Relaxed structures: CoAl

Hydrostatic pressure was applied to CoAl. The atoms and the lattice relaxed at each pressure.

CoAl (Pm-3m), relaxed in revTPSS (VASP):
{"group": "Pm-3m", "cell": {"a": 2.821}, "sites": [["Al", "1a", 0, 0, 0], ["Co", "1b", 0.5, 0.5, 0.5]]}

CoAl (Pm-3m), at 2.5 GPa, relaxed in r2SCAN (VASP):
{"group": "Pm-3m", "cell": {"a": 2.81}, "sites": [["Al", "1a", 0, 0, 0], ["Co", "1b", 0.5, 0.5, 0.5]]}

CoAl (Pm-3m), at 2.5 GPa, relaxed in PBEsol (ABINIT):
{"group": "Pm-3m", "cell": {"a": 2.815}, "sites": [["Al", "1a", 0, 0, 0], ["Co", "1b", 0.5, 0.5, 0.5]]}

CoAl (Pm-3m), at 2.5 GPa, relaxed in revTPSS (VASP):
{"group": "Pm-3m", "cell": {"a": 2.81}, "sites": [["Al", "1a", 0, 0, 0], ["Co", "1b", 0.5, 0.5, 0.5]]}

CoAl (Pm-3m), at 2.5 GPa, relaxed in BLYP (SIESTA):
{"group": "Pm-3m", "cell": {"a": 2.879}, "sites": [["Al", "1a", 0, 0, 0], ["Co", "1b", 0.5, 0.5, 0.5]]}

CoAl (Pm-3m), at 5 GPa, relaxed in r2SCAN (VASP):
{"group": "Pm-3m", "cell": {"a": 2.799}, "sites": [["Al", "1a", 0, 0, 0], ["Co", "1b", 0.5, 0.5, 0.5]]}

CoAl (Pm-3m), at 5 GPa, relaxed in revTPSS (VASP):
{"group": "Pm-3m", "cell": {"a": 2.799}, "sites": [["Al", "1a", 0, 0, 0], ["Co", "1b", 0.5, 0.5, 0.5]]}

CoAl (Pm-3m), at 5 GPa, relaxed in BLYP (SIESTA):
{"group": "Pm-3m", "cell": {"a": 2.866}, "sites": [["Al", "1a", 0, 0, 0], ["Co", "1b", 0.5, 0.5, 0.5]]}

CoAl (Pm-3m), at 10 GPa, relaxed in r2SCAN (VASP):
{"group": "Pm-3m", "cell": {"a": 2.779}, "sites": [["Al", "1a", 0, 0, 0], ["Co", "1b", 0.5, 0.5, 0.5]]}

CoAl (Pm-3m), at 10 GPa, relaxed in revTPSS (VASP):
{"group": "Pm-3m", "cell": {"a": 2.779}, "sites": [["Al", "1a", 0, 0, 0], ["Co", "1b", 0.5, 0.5, 0.5]]}

CoAl (Pm-3m), at 10 GPa, relaxed in BLYP (SIESTA):
{"group": "Pm-3m", "cell": {"a": 2.841}, "sites": [["Al", "1a", 0, 0, 0], ["Co", "1b", 0.5, 0.5, 0.5]]}
